Sr4Nb3SbO14 (Cm)

Sr4Nb3SbO14 was modelled from Sr2Nb2O7 (Cmc21) by replacing 25% of the Nb by Sb in an ordered pattern.

How was it computed?
We optimised the atoms and lattice with plane-wave r2SCAN in VASP, keeping the symmetry. We then ran the hybrid HSE06 (VASP) on the result. For comparison we relaxed it with PBEsol (VASP).

Computing times, on virtual CPUs of a shared Intel Xeon server
Method | k-points | One run
r2SCAN (VASP) | 5×4×5 | 3.8 min on 16 CPUs
PBEsol (VASP) | 5×4×5 | 4.8 min on 6 CPUs
LAK (VASP) | 5×4×5 | 14 min on 6 CPUs
PBEsol0 (VASP) | 3×2×3 | 29 min on 16 CPUs
HSE06 (VASP) | 3×2×3 | 27 min on 16 CPUs
One run is the wall time to compute the 22-atom cell from scratch, at fixed geometry with those k-points, plus any analysis of its bands, orbitals and charges, which differs between methods.

Spin-orbit coupling is left out of the properties listed below, though the crystal holds Sb.

Where are the atoms?
The crystal is monoclinic (Cm). Its primitive cell in extended XYZ format, in Å:
22
Lattice="3.9618 0 0 0 0.0041 5.7156 1.9809 -13.62 -0.0092" pbc="T T T"
O 1.981 -12.366 0.061
O 3.962 -1.35 2.963
O 1.981 -9.572 2.801
O 3.962 -3.983 0.11
O 1.981 -5.743 1.187
O 3.962 -7.877 3.927
O 1.981 -5.457 4.166
O 3.962 -8.175 1.198
O 1.981 -2.923 1.582
O 3.962 -10.792 4.376
O 1.981 -2.597 4.552
O 3.962 -11.104 1.601
O 1.981 -0.192 1.44
O 3.962 -13.547 4.262
Sr 1.981 -12.189 2.84
Sr 3.962 -1.393 5.71
Sr 1.981 -7.733 5.421
Sr 3.962 -5.647 2.653
Sb 1.981 -4.277 5.666
Nb 3.962 -9.234 2.672
Nb 1.981 -1.539 2.849
Nb 3.962 -12.081 5.67

What does the calculation predict?
Property | r2SCAN | HSE06 | PBEsol
Band gap (eV) | 2.78 | 3.85 | 2.32
Formation energy (eV/atom) | −3.015 | n/a | −2.830
Volume per atom (Å³) | 14.02 | n/a | 13.89
Harmonic-mean electron mass (m_e) | 1.617 | n/a | 1.325

In r2SCAN the gap is direct; the valence edge is mainly O p; the conduction edge is mainly Nb d.

What is known of its stability?
At 0 K, the machine-learned potential SevenNet-l3i5 finds no imaginary vibration at the zone centre.